Relaxed structures: Ni

The amount of Cu in Ni was varied, by putting it in place of one Ni atom in cells of 36, 24 and 16 atoms. In each cell the atoms and the lattice relaxed.

Cu substituting for Ni in Ni (P63/mmc), 2.78% Cu, spin-polarized, relaxed in PBEsol:
{"group": "P-6m2", "cell": {"a": 7.346, "c": 8.042}, "sites": [["Cu", "1a", 0, 0, 0], ["Ni", "1b", 0, 0, 0.5], ["Ni", "1c", "1/3", "2/3", 0], ["Ni", "1d", "1/3", "2/3", 0.5], ["Ni", "1e", "2/3", "1/3", 0], ["Ni", "1f", "2/3", "1/3", 0.5], ["Ni", "6l", 0.3344, 0.0001, 0], ["Ni", "6m", 0.3336, 0.0003, 0.5], ["Ni", "6n", 0.1112, 0.5556, 0.2501], ["Ni", "6n", 0.1117, 0.2234, 0.2513], ["Ni", "6n", 0.4443, 0.2221, 0.2498]]}

Cu substituting for Ni in Ni (P63/mmc), 4.17% Cu, spin-polarized, relaxed in PBEsol:
{"group": "R32", "cell": {"a": 8.485, "c": 12.066}, "sites": [["Cu", "3b", 0, 0, 0.5], ["Ni", "6c", 0, 0, 0.1667], ["Ni", "9d", 0, 0.1667, 0], ["Ni", "9d", 0, 0.6664, 0], ["Ni", "9e", 0, 0.5001, 0.5], ["Ni", "18f", 0, 0.1675, 0.6675], ["Ni", "18f", 0.0013, 0.5008, 0.8331]]}

Cu substituting for Ni in Ni (P63/mmc), 6.25% Cu, spin-polarized, relaxed in PBEsol:
{"group": "Fmm2", "cell": {"a": 8.052, "b": 9.8, "c": 8.484}, "sites": [["Cu", "4a", 0, 0, 0.9584], ["Ni", "4a", 0, 0, 0.4584], ["Ni", "8b", 0.25, 0.25, 0.2917], ["Ni", "8c", 0, 0.1256, 0.7077], ["Ni", "8c", 0, 0.1258, 0.2091], ["Ni", "8c", 0, 0.2492, 0.458], ["Ni", "8d", 0.2485, 0, 0.2908], ["Ni", "16e", 0.249, 0.1256, 0.5421]]}
